Relaxed structures: Ga2S2Te

In Ga2S2Te, one Ga atom in 12 was replaced by Ge or Pb. All runs used one cell of 30 atoms, in which the atoms and the lattice relaxed.

Ge substituting for Ga in Ga2S2Te (I41md), 1 in 12, spin-polarized, relaxed in r2SCAN:
30
Lattice="0 7.1318 0 7.1857 0 -0.0136 -3.5642 -3.5659 -15.3266" pbc="T T T"
Te -3.498 0 -15.289
S 1.916 3.566 -13.963
S -1.84 3.566 -13.94
Ga 3.624 -1.986 -13.683
Ga 3.624 1.987 -13.683
Te 0.238 0 -13.001
S 3.591 -1.726 -11.392
S 3.591 1.726 -11.392
Ge -1.931 0 -11.161
Ga 2.009 0 -11.193
Te -0.022 3.566 -10.189
S 1.652 0 -8.913
S -1.787 0 -8.759
Ga -0.05 -1.578 -8.567
Ga -0.05 1.578 -8.567
Te 3.601 3.566 -7.627
S 0.008 1.859 -6.289
S 0.008 5.273 -6.289
Ga 1.601 3.566 -6.022
Ga 5.601 3.566 -6.016
Te 3.601 0 -5.094
S 1.887 3.566 -3.742
S 5.314 3.566 -3.739
Ga 3.599 1.981 -3.471
Ga 3.599 5.151 -3.471
Te 0.016 0 -2.506
S 3.605 1.705 -1.19
S 3.605 5.427 -1.19
Ga 2.013 0 -0.895
Ga 5.199 0 -0.917

Ge substituting for Ga in Ga2S2Te (I41md), 1 in 12, spin-polarized, relaxed in PBE:
30
Lattice="0 7.2267 0 7.2841 0 0.0086 -3.6606 -3.6133 -15.5198" pbc="T T T"
Te -3.642 0 -15.467
S -1.948 3.613 -14.125
S 1.872 3.613 -14.121
Ga 3.597 -2.016 -13.833
Ga 3.597 2.016 -13.833
Te 0.226 0 -13.111
S 3.604 -1.758 -11.519
S 3.604 1.758 -11.519
Ge -1.983 0 -11.329
Ga 2.031 0 -11.299
Te -0.014 3.613 -10.303
S 1.681 0 -8.994
S -1.782 0 -8.901
Ga -0.041 -1.601 -8.672
Ga -0.041 1.601 -8.672
Te 3.643 3.613 -7.699
S -0.004 1.891 -6.366
S -0.004 5.336 -6.366
Ga 1.611 3.613 -6.09
Ga 5.665 3.613 -6.075
Te 3.637 0 -5.139
S 1.904 3.613 -3.781
S 5.362 3.613 -3.771
Ga 3.631 2.007 -3.505
Ga 3.631 5.22 -3.505
Te -0.008 0 -2.532
S 3.629 1.721 -1.196
S 3.629 5.506 -1.196
Ga 2.013 0 -0.91
Ga 5.246 0 -0.911

Pb substituting for Ga in Ga2S2Te (I41md), 1 in 12, spin-polarized, relaxed in PBE:
30
Lattice="0 7.262 0 7.3436 0 0.1218 -3.9355 -3.631 -15.8513" pbc="T T T"
Te 3.193 0 -15.66
S -2.305 3.631 -14.501
S 1.556 3.631 -14.427
Ga 3.282 -2.057 -14.051
Ga 3.282 2.057 -14.051
Te 0.233 0 -13.623
S 3.296 -1.837 -11.764
S 3.296 1.837 -11.764
Ga 1.852 0 -11.603
Pb -2.014 0 -11.545
Te -0.219 3.631 -10.308
S 1.499 0 -9.277
S -1.911 0 -8.758
Ga -0.18 -1.586 -8.703
Ga -0.18 1.586 -8.703
Te 3.749 3.631 -7.682
S 0.041 1.912 -6.409
S 0.041 5.35 -6.409
Ga 1.659 3.631 -6.141
Ga 5.758 3.631 -6.022
Te 3.676 0 -5.134
S 1.914 3.631 -3.816
S 5.371 3.631 -3.728
Ga 3.633 2.02 -3.513
Ga 3.633 5.241 -3.513
Te -0.065 0 -2.585
S 3.586 1.716 -1.202
S 3.586 5.546 -1.202
Ga 1.954 0 -0.952
Ga 5.213 0 -0.886
